Relaxed structures: CaCu4Si3

In CaCu4Si3, one Si atom in 12 (5-fold site) was replaced by Sb, Pb or Bi. All runs used one cell of 32 atoms, in which the atoms and the lattice relaxed.

CaCu4Si3 (P4/mmm), relaxed in r2SCAN:
{"group": "P4/mmm", "cell": {"a": 4.01, "c": 7.532}, "sites": [["Ca", "1a", 0, 0, 0], ["Cu", "4i", 0, 0.5, 0.3259], ["Si", "1b", 0, 0, 0.5], ["Si", "2h", 0.5, 0.5, 0.1559]]}

CaCu4Si3 (P4/mmm), relaxed in PBEsol:
{"group": "P4/mmm", "cell": {"a": 3.983, "c": 7.504}, "sites": [["Ca", "1a", 0, 0, 0], ["Cu", "4i", 0, 0.5, 0.3258], ["Si", "1b", 0, 0, 0.5], ["Si", "2h", 0.5, 0.5, 0.156]]}

CaCu4Si3 (P4/mmm), relaxed in HSE06:
{"group": "P4/mmm", "cell": {"a": 4.037, "c": 7.598}, "sites": [["Ca", "1a", 0, 0, 0], ["Cu", "4i", 0, 0.5, 0.3255], ["Si", "1b", 0, 0, 0.5], ["Si", "2h", 0.5, 0.5, 0.1532]]}

Sb substituting for Si (5-fold site) in CaCu4Si3 (P4/mmm), 1 in 12, relaxed in r2SCAN:
{"group": "I4mm", "cell": {"a": 8.095, "c": 15.167}, "sites": [["Ca", "8c", 0.248, 0.248, 0.7482], ["Cu", "8d", 0, 0.2483, 0.5874], ["Cu", "8d", 0, 0.251, 0.9116], ["Cu", "8d", 0, 0.2535, 0.0857], ["Cu", "8d", 0, 0.282, 0.4205], ["Sb", "2a", 0, 0, 0.3349], ["Si", "2a", 0, 0, 0.1633], ["Si", "2a", 0, 0, 0.6719], ["Si", "2a", 0, 0, 0.8278], ["Si", "4b", 0, 0.5, 0.1704], ["Si", "4b", 0, 0.5, 0.3231], ["Si", "8c", 0.2489, 0.2489, 0.0005]]}

Sb substituting for Si (5-fold site) in CaCu4Si3 (P4/mmm), 1 in 12, relaxed in PBEsol:
{"group": "I4mm", "cell": {"a": 8.04, "c": 15.105}, "sites": [["Ca", "8c", 0.248, 0.248, 0.7482], ["Cu", "8d", 0, 0.2481, 0.5875], ["Cu", "8d", 0, 0.2509, 0.9115], ["Cu", "8d", 0, 0.2533, 0.0858], ["Cu", "8d", 0, 0.2814, 0.4203], ["Sb", "2a", 0, 0, 0.3356], ["Si", "2a", 0, 0, 0.1638], ["Si", "2a", 0, 0, 0.672], ["Si", "2a", 0, 0, 0.828], ["Si", "4b", 0, 0.5, 0.17], ["Si", "4b", 0, 0.5, 0.3229], ["Si", "8c", 0.2489, 0.2489, 0.0005]]}

Sb substituting for Si (5-fold site) in CaCu4Si3 (P4/mmm), 1 in 12, relaxed in HSE06:
{"group": "I4mm", "cell": {"a": 8.153, "c": 15.267}, "sites": [["Ca", "8c", 0.2481, 0.2481, 0.7482], ["Cu", "8d", 0, 0.2482, 0.5876], ["Cu", "8d", 0, 0.2504, 0.9114], ["Cu", "8d", 0, 0.2544, 0.086], ["Cu", "8d", 0, 0.281, 0.42], ["Sb", "2a", 0, 0, 0.3333], ["Si", "2a", 0, 0, 0.164], ["Si", "2a", 0, 0, 0.673], ["Si", "2a", 0, 0, 0.8264], ["Si", "4b", 0, 0.5, 0.1718], ["Si", "4b", 0, 0.5, 0.3224], ["Si", "8c", 0.2488, 0.2488, 0.0005]]}

Pb substituting for Si (5-fold site) in CaCu4Si3 (P4/mmm), 1 in 12, relaxed in r2SCAN:
{"group": "I4mm", "cell": {"a": 8.123, "c": 15.195}, "sites": [["Ca", "8c", 0.2495, 0.2495, 0.7466], ["Cu", "8d", 0, 0.247, 0.9092], ["Cu", "8d", 0, 0.2475, 0.588], ["Cu", "8d", 0, 0.2538, 0.0834], ["Cu", "8d", 0, 0.3081, 0.4267], ["Pb", "2a", 0, 0, 0.3572], ["Si", "2a", 0, 0, 0.1617], ["Si", "2a", 0, 0, 0.6703], ["Si", "2a", 0, 0, 0.8261], ["Si", "4b", 0, 0.5, 0.1679], ["Si", "4b", 0, 0.5, 0.3185], ["Si", "8c", 0.2495, 0.2495, 0.499]]}

Pb substituting for Si (5-fold site) in CaCu4Si3 (P4/mmm), 1 in 12, relaxed in PBEsol:
{"group": "I4mm", "cell": {"a": 8.068, "c": 15.145}, "sites": [["Ca", "8c", 0.2495, 0.2495, 0.7464], ["Cu", "8d", 0, 0.2461, 0.9089], ["Cu", "8d", 0, 0.2467, 0.588], ["Cu", "8d", 0, 0.2522, 0.0833], ["Cu", "8d", 0, 0.311, 0.4274], ["Pb", "2a", 0, 0, 0.3599], ["Si", "2a", 0, 0, 0.164], ["Si", "2a", 0, 0, 0.6704], ["Si", "2a", 0, 0, 0.8255], ["Si", "4b", 0, 0.5, 0.1666], ["Si", "4b", 0, 0.5, 0.3175], ["Si", "8c", 0.2496, 0.2496, 0.499]]}

Pb substituting for Si (5-fold site) in CaCu4Si3 (P4/mmm), 1 in 12, relaxed in HSE06:
{"group": "I4mm", "cell": {"a": 8.191, "c": 15.301}, "sites": [["Ca", "8c", 0.2498, 0.2498, 0.246], ["Cu", "8d", 0, 0.2446, 0.908], ["Cu", "8d", 0, 0.2471, 0.5885], ["Cu", "8d", 0, 0.2559, 0.0825], ["Cu", "8d", 0, 0.3161, 0.4287], ["Pb", "2a", 0, 0, 0.3649], ["Si", "2a", 0, 0, 0.1617], ["Si", "2a", 0, 0, 0.6706], ["Si", "2a", 0, 0, 0.8237], ["Si", "4b", 0, 0.5, 0.1688], ["Si", "4b", 0, 0.5, 0.3169], ["Si", "8c", 0.2485, 0.2485, 0.4982]]}

Bi substituting for Si (5-fold site) in CaCu4Si3 (P4/mmm), 1 in 12, relaxed in r2SCAN:
{"group": "I4mm", "cell": {"a": 8.125, "c": 15.2}, "sites": [["Bi", "2a", 0, 0, 0.3433], ["Ca", "8c", 0.2479, 0.2479, 0.747], ["Cu", "8d", 0, 0.2474, 0.5876], ["Cu", "8d", 0, 0.2487, 0.9103], ["Cu", "8d", 0, 0.253, 0.0847], ["Cu", "8d", 0, 0.3002, 0.4251], ["Si", "2a", 0, 0, 0.1628], ["Si", "2a", 0, 0, 0.6712], ["Si", "2a", 0, 0, 0.8267], ["Si", "4b", 0, 0.5, 0.1687], ["Si", "4b", 0, 0.5, 0.3201], ["Si", "8c", 0.2492, 0.2492, 0.9999]]}

Bi substituting for Si (5-fold site) in CaCu4Si3 (P4/mmm), 1 in 12, relaxed in PBEsol:
{"group": "I4mm", "cell": {"a": 8.069, "c": 15.141}, "sites": [["Bi", "2a", 0, 0, 0.3462], ["Ca", "8c", 0.248, 0.248, 0.7469], ["Cu", "8d", 0, 0.2468, 0.5877], ["Cu", "8d", 0, 0.248, 0.91], ["Cu", "8d", 0, 0.2517, 0.0847], ["Cu", "8d", 0, 0.3022, 0.4254], ["Si", "2a", 0, 0, 0.1648], ["Si", "2a", 0, 0, 0.6712], ["Si", "2a", 0, 0, 0.8264], ["Si", "4b", 0, 0.5, 0.1676], ["Si", "4b", 0, 0.5, 0.3192], ["Si", "8c", 0.2493, 0.2493, 0.9998]]}

Bi substituting for Si (5-fold site) in CaCu4Si3 (P4/mmm), 1 in 12, relaxed in HSE06:
{"group": "I4mm", "cell": {"a": 8.189, "c": 15.287}, "sites": [["Bi", "2a", 0, 0, 0.3429], ["Ca", "8c", 0.248, 0.248, 0.747], ["Cu", "8d", 0, 0.2475, 0.5879], ["Cu", "8d", 0, 0.2476, 0.9099], ["Cu", "8d", 0, 0.2539, 0.0848], ["Cu", "8d", 0, 0.3012, 0.425], ["Si", "2a", 0, 0, 0.1641], ["Si", "2a", 0, 0, 0.672], ["Si", "2a", 0, 0, 0.8251], ["Si", "4b", 0, 0.5, 0.17], ["Si", "4b", 0, 0.5, 0.3192], ["Si", "8c", 0.2496, 0.2496, 0.9997]]}
